Relaxed structures: Ti3Sn

In Ti3Sn, one Sn atom in 6 was replaced by Mg or Ni. All runs used one cell of 24 atoms, in which the atoms and the lattice relaxed.

Ti3Sn (P63/mmc), relaxed in optB88-vdW (VASP):
{"group": "P6_3/mmc", "cell": {"a": 5.896, "c": 4.744}, "sites": [["Sn", "2d", "1/3", "2/3", 0.75], ["Ti", "6h", 0.1632, 0.3264, 0.25]]}

Ti3Sn (P63/mmc), relaxed in mBEEF (VASP):
{"group": "P6_3/mmc", "cell": {"a": 5.86, "c": 4.735}, "sites": [["Sn", "2d", "1/3", "2/3", 0.75], ["Ti", "6h", 0.1646, 0.3291, 0.25]]}

Mg substituting for Sn in Ti3Sn (P63/mmc), 1 in 6, relaxed in r2SCAN (our DFT code):
{"group": "R32", "cell": {"a": 10.206, "c": 14.242}, "sites": [["Mg", "3b", 0, 0, 0.5], ["Sn", "6c", 0, 0, 0.167], ["Sn", "9d", 0, 0.3337, 0], ["Ti", "9d", 0, 0.8319, 0], ["Ti", "9e", 0, 0.5024, 0.5], ["Ti", "18f", 0.0001, 0.5009, 0.1664], ["Ti", "18f", 0.0009, 0.832, 0.6659]]}

Mg substituting for Sn in Ti3Sn (P63/mmc), 1 in 6, relaxed in PBEsol (our DFT code):
{"group": "R32", "cell": {"a": 10.112, "c": 14.115}, "sites": [["Mg", "3b", 0, 0, 0.5], ["Sn", "6c", 0, 0, 0.167], ["Sn", "9d", 0, 0.3337, 0], ["Ti", "9d", 0, 0.8313, 0], ["Ti", "9e", 0, 0.5032, 0.5], ["Ti", "18f", 0.0004, 0.5015, 0.8335], ["Ti", "18f", 0.0007, 0.8308, 0.6661]]}

Mg substituting for Sn in Ti3Sn (P63/mmc), 1 in 6, relaxed in optB88-vdW (VASP):
{"group": "R32", "cell": {"a": 10.196, "c": 14.245}, "sites": [["Mg", "3b", 0, 0, 0.5], ["Sn", "6c", 0, 0, 0.1667], ["Sn", "9d", 0, 0.3336, 0], ["Ti", "9d", 0, 0.8297, 0], ["Ti", "9e", 0, 0.5043, 0.5], ["Ti", "18f", 0.0006, 0.5023, 0.1664], ["Ti", "18f", 0.0007, 0.8308, 0.6657]]}

Mg substituting for Sn in Ti3Sn (P63/mmc), 1 in 6, relaxed in mBEEF (VASP):
{"group": "R32", "cell": {"a": 10.156, "c": 14.205}, "sites": [["Mg", "3b", 0, 0, 0.5], ["Sn", "6c", 0, 0, 0.1668], ["Sn", "9d", 0, 0.3338, 0], ["Ti", "9d", 0, 0.8317, 0], ["Ti", "9e", 0, 0.5022, 0.5], ["Ti", "18f", 0.0001, 0.5014, 0.8335], ["Ti", "18f", 0.0007, 0.8316, 0.6662]]}

Mg substituting for Sn in Ti3Sn (P63/mmc), 1 in 6, relaxed in HSE06 (our DFT code):
{"group": "R32", "cell": {"a": 10.166, "c": 14.184}, "sites": [["Mg", "3b", 0, 0, 0.5], ["Sn", "6c", 0, 0, 0.1669], ["Sn", "9d", 0, 0.3338, 0], ["Ti", "9d", 0, 0.8323, 0], ["Ti", "9e", 0, 0.5022, 0.5], ["Ti", "18f", 0.0001, 0.5, 0.8337], ["Ti", "18f", 0.0016, 0.8333, 0.6657]]}

Mg substituting for Sn in Ti3Sn (P63/mmc), 1 in 6, relaxed in LDA (CP2K):
{"group": "R32", "cell": {"a": 10.001, "c": 14.006}, "sites": [["Mg", "3b", 0, 0, 0.5], ["Sn", "6c", 0, 0, 0.167], ["Sn", "9d", 0, 0.3339, 0], ["Ti", "9d", 0, 0.8313, 0], ["Ti", "9e", 0, 0.5035, 0.5], ["Ti", "18f", 0.0008, 0.8303, 0.6663], ["Ti", "18f", 0.0008, 0.5018, 0.8335]]}

Ni substituting for Sn in Ti3Sn (P63/mmc), 1 in 6, relaxed in r2SCAN (our DFT code):
{"group": "R32", "cell": {"a": 10.085, "c": 14.236}, "sites": [["Ni", "3b", 0, 0, 0.5], ["Sn", "6c", 0, 0, 0.1654], ["Sn", "9d", 0, 0.3329, 0], ["Ti", "9d", 0, 0.827, 0], ["Ti", "9e", 0, 0.5025, 0.5], ["Ti", "18f", 0.0001, 0.8378, 0.3361], ["Ti", "18f", 0.0086, 0.5037, 0.1662]]}

Ni substituting for Sn in Ti3Sn (P63/mmc), 1 in 6, relaxed in PBEsol (our DFT code):
{"group": "R32", "cell": {"a": 9.987, "c": 14.112}, "sites": [["Ni", "3b", 0, 0, 0.5], ["Sn", "6c", 0, 0, 0.1646], ["Sn", "9d", 0, 0.3327, 0], ["Ti", "9d", 0, 0.8249, 0], ["Ti", "9e", 0, 0.5033, 0.5], ["Ti", "18f", 0.0001, 0.8376, 0.3359], ["Ti", "18f", 0.0085, 0.5043, 0.1662]]}

Ni substituting for Sn in Ti3Sn (P63/mmc), 1 in 6, relaxed in optB88-vdW (VASP):
{"group": "R32", "cell": {"a": 10.075, "c": 14.257}, "sites": [["Ni", "3b", 0, 0, 0.5], ["Sn", "6c", 0, 0, 0.164], ["Sn", "9d", 0, 0.3328, 0], ["Ti", "9d", 0, 0.8228, 0], ["Ti", "9e", 0, 0.5043, 0.5], ["Ti", "18f", 0.0001, 0.8374, 0.6641], ["Ti", "18f", 0.0087, 0.505, 0.1662]]}

Ni substituting for Sn in Ti3Sn (P63/mmc), 1 in 6, relaxed in mBEEF (VASP):
{"group": "R32", "cell": {"a": 10.028, "c": 14.207}, "sites": [["Ni", "3b", 0, 0, 0.5], ["Sn", "6c", 0, 0, 0.1646], ["Sn", "9d", 0, 0.3331, 0], ["Ti", "9d", 0, 0.8257, 0], ["Ti", "9e", 0, 0.5018, 0.5], ["Ti", "18f", 0.0004, 0.8378, 0.6645], ["Ti", "18f", 0.0087, 0.5043, 0.1664]]}

Ni substituting for Sn in Ti3Sn (P63/mmc), 1 in 6, relaxed in HSE06 (our DFT code):
{"group": "R32", "cell": {"a": 10.046, "c": 14.205}, "sites": [["Ni", "3b", 0, 0, 0.5], ["Sn", "6c", 0, 0, 0.1655], ["Sn", "9d", 0, 0.3334, 0], ["Ti", "9d", 0, 0.8284, 0], ["Ti", "9e", 0, 0.5, 0.5], ["Ti", "18f", 0.0004, 0.8384, 0.6642], ["Ti", "18f", 0.0078, 0.5026, 0.1664]]}

Ni substituting for Sn in Ti3Sn (P63/mmc), 1 in 6, relaxed in LDA (CP2K):
{"group": "R32", "cell": {"a": 9.867, "c": 14.012}, "sites": [["Ni", "3b", 0, 0, 0.5], ["Sn", "6c", 0, 0, 0.1636], ["Sn", "9d", 0, 0.3328, 0], ["Ti", "9d", 0, 0.8229, 0], ["Ti", "9e", 0, 0.5035, 0.5], ["Ti", "18f", 0.0002, 0.8386, 0.6638], ["Ti", "18f", 0.0096, 0.505, 0.166]]}
